Relaxed structures: Au2AgSn

In Au2AgSn, every Ag atom was replaced by Pd or Bi. Each began in the structure of Au2AgSn, and the atoms and the lattice relaxed within its symmetry.

Au2AgSn (P-6m2), relaxed in PBEsol (VASP):
{"group": "P-6m2", "cell": {"a": 4.214, "c": 5.496}, "sites": [["Ag", "1f", "2/3", "1/3", 0.5], ["Au", "2g", 0, 0, 0.2534], ["Sn", "1c", "1/3", "2/3", 0]]}

Au2AgSn (P-6m2), relaxed in LDA (GPAW):
{"group": "P-6m2", "cell": {"a": 4.143, "c": 5.535}, "sites": [["Ag", "1f", "2/3", "1/3", 0.5], ["Au", "2g", 0, 0, 0.2534], ["Sn", "1c", "1/3", "2/3", 0]]}

Au2AgSn (P-6m2), relaxed in rSCAN (GPAW):
{"group": "P-6m2", "cell": {"a": 4.224, "c": 5.669}, "sites": [["Ag", "1f", "2/3", "1/3", 0.5], ["Au", "2g", 0, 0, 0.2535], ["Sn", "1c", "1/3", "2/3", 0]]}

Au2AgSn (P-6m2), relaxed in PBE (SIESTA):
{"group": "P-6m2", "cell": {"a": 4.295, "c": 5.699}, "sites": [["Ag", "1f", "2/3", "1/3", 0.5], ["Au", "2g", 0, 0, 0.2553], ["Sn", "1c", "1/3", "2/3", 0]]}

Au2PdSn (P-6m2), unstable to distortion according to a learned potential, relaxed in PBEsol (VASP):
{"group": "P-6m2", "cell": {"a": 4.122, "c": 5.505}, "sites": [["Au", "2g", 0, 0, 0.2552], ["Pd", "1f", "2/3", "1/3", 0.5], ["Sn", "1c", "1/3", "2/3", 0]]}

Au2PdSn (P-6m2), unstable to distortion according to a learned potential, relaxed in LDA (GPAW):
{"group": "P-6m2", "cell": {"a": 4.06, "c": 5.544}, "sites": [["Au", "2g", 0, 0, 0.2549], ["Pd", "1f", "2/3", "1/3", 0.5], ["Sn", "1c", "1/3", "2/3", 0]]}

Au2PdSn (P-6m2), unstable to distortion according to a learned potential, relaxed in PBE (SIESTA):
{"group": "P-6m2", "cell": {"a": 4.182, "c": 5.713}, "sites": [["Au", "2g", 0, 0, 0.2579], ["Pd", "1f", "2/3", "1/3", 0.5], ["Sn", "1c", "1/3", "2/3", 0]]}

Au2BiSn (P-6m2), relaxed in LDA (GPAW):
{"group": "P-6m2", "cell": {"a": 4.411, "c": 5.548}, "sites": [["Au", "2g", 0, 0, 0.2452], ["Bi", "1f", "2/3", "1/3", 0.5], ["Sn", "1c", "1/3", "2/3", 0]]}

Au2BiSn (P-6m2), relaxed in rSCAN (GPAW):
{"group": "P-6m2", "cell": {"a": 4.491, "c": 5.651}, "sites": [["Au", "2g", 0, 0, 0.2447], ["Bi", "1f", "2/3", "1/3", 0.5], ["Sn", "1c", "1/3", "2/3", 0]]}

Au2BiSn (P-6m2), relaxed in PBE (SIESTA):
{"group": "P-6m2", "cell": {"a": 4.565, "c": 5.692}, "sites": [["Au", "2g", 0, 0, 0.2451], ["Bi", "1f", "2/3", "1/3", 0.5], ["Sn", "1c", "1/3", "2/3", 0]]}
